Relaxed structures: CdTe

Biaxial strain was applied to CdTe in the (10-10) plane. Positive strain is tensile. The atoms and the rest of the lattice relaxed, so that the only stress is the imposed one.

CdTe (P3121), relaxed in LDA (CP2K):
{"group": "P3_121", "cell": {"a": 4.497, "c": 10.239}, "sites": [["Cd", "3a", 0, 0.4968, "2/3"], ["Te", "3b", 0, 0.4983, "1/6"]]}

CdTe (P3121), -1.2% biaxial strain in the (10-10) plane, relaxed in PBEsol (our DFT code):
{"group": "C2", "cell": {"a": 7.935, "b": 4.469, "c": 10.141, "beta": 90.0}, "sites": [["Cd", "2b", 0, 0.5033, 0.5], ["Cd", "4c", 0.2485, 0.2484, 0.8348], ["Te", "2a", 0, 0.5017, 0], ["Te", "4c", 0.2492, 0.2491, 0.3343]]}

CdTe (P3121), -1.2% biaxial strain in the (10-10) plane, relaxed in r2SCAN (VASP):
{"group": "C2", "cell": {"a": 7.998, "b": 4.508, "c": 10.344, "beta": 90.0}, "sites": [["Cd", "2b", 0, 0.501, 0.5], ["Cd", "4c", 0.2495, 0.2495, 0.8347], ["Te", "2a", 0, 0.5004, 0], ["Te", "4c", 0.2498, 0.2498, 0.3342]]}

CdTe (P3121), +1.2% biaxial strain in the (10-10) plane, relaxed in PBEsol (our DFT code):
{"group": "C2", "cell": {"a": 7.733, "b": 4.577, "c": 10.387, "beta": 90.0}, "sites": [["Cd", "2b", 0, 0.498, 0.5], ["Cd", "4c", 0.2489, 0.7511, 0.168], ["Te", "2a", 0, 0.4989, 0], ["Te", "4c", 0.2495, 0.7505, 0.6677]]}

CdTe (P3121), +1.2% biaxial strain in the (10-10) plane, relaxed in r2SCAN (VASP):
{"group": "C2", "cell": {"a": 7.808, "b": 4.617, "c": 10.595, "beta": 90.0}, "sites": [["Cd", "2b", 0, 0.4997, 0.5], ["Cd", "4c", 0.2499, 0.7501, 0.1679], ["Te", "2a", 0, 0.4999, 0], ["Te", "4c", 0.25, 0.75, 0.6675]]}

CdTe (P3121), +2.4% biaxial strain in the (10-10) plane, relaxed in PBEsol (our DFT code):
{"group": "C2", "cell": {"a": 7.634, "b": 4.631, "c": 10.51, "beta": 90.0}, "sites": [["Cd", "2a", 0, 0.4981, 0], ["Cd", "4c", 0.2487, 0.7511, 0.6692], ["Te", "2b", 0, 0.4989, 0.5], ["Te", "4c", 0.2495, 0.7504, 0.1686]]}

CdTe (P3121), +2.4% biaxial strain in the (10-10) plane, relaxed in r2SCAN (VASP):
{"group": "C2", "cell": {"a": 7.714, "b": 4.672, "c": 10.721, "beta": 90.0}, "sites": [["Cd", "2a", 0, 0.4997, 0], ["Cd", "4c", 0.2498, 0.7502, 0.6689], ["Te", "2b", 0, 0.4999, 0.5], ["Te", "4c", 0.2499, 0.75, 0.1683]]}

CdTe (P3121), +2.4% biaxial strain in the (10-10) plane, relaxed in LDA (CP2K):
{"group": "C2", "cell": {"a": 7.59, "b": 4.605, "c": 10.484, "beta": 90.0}, "sites": [["Cd", "2a", 0, 0.5022, 0], ["Cd", "4c", 0.2487, 0.2488, 0.3309], ["Te", "2b", 0, 0.5012, 0.5], ["Te", "4c", 0.2494, 0.2495, 0.8314]]}

CdTe (P3121), +2.4% biaxial strain in the (10-10) plane, other dimensions held, relaxed in PBEsol (our DFT code):
{"group": "C2", "cell": {"a": 7.834, "b": 4.631, "c": 10.51, "beta": 90.0}, "sites": [["Cd", "2a", 0, 0.4991, 0], ["Cd", "4c", 0.2495, 0.7505, 0.6679], ["Te", "2b", 0, 0.4996, 0.5], ["Te", "4c", 0.2498, 0.7502, 0.1676]]}

CdTe (P3121), +2.4% biaxial strain in the (10-10) plane, other dimensions held, relaxed in r2SCAN (VASP):
{"group": "C2", "cell": {"a": 7.903, "b": 4.672, "c": 10.721, "beta": 90.0}, "sites": [["Cd", "2a", 0, 0.4996, 0], ["Cd", "4c", 0.2498, 0.7502, 0.6678], ["Te", "2b", 0, 0.4999, 0.5], ["Te", "4c", 0.25, 0.7501, 0.1674]]}
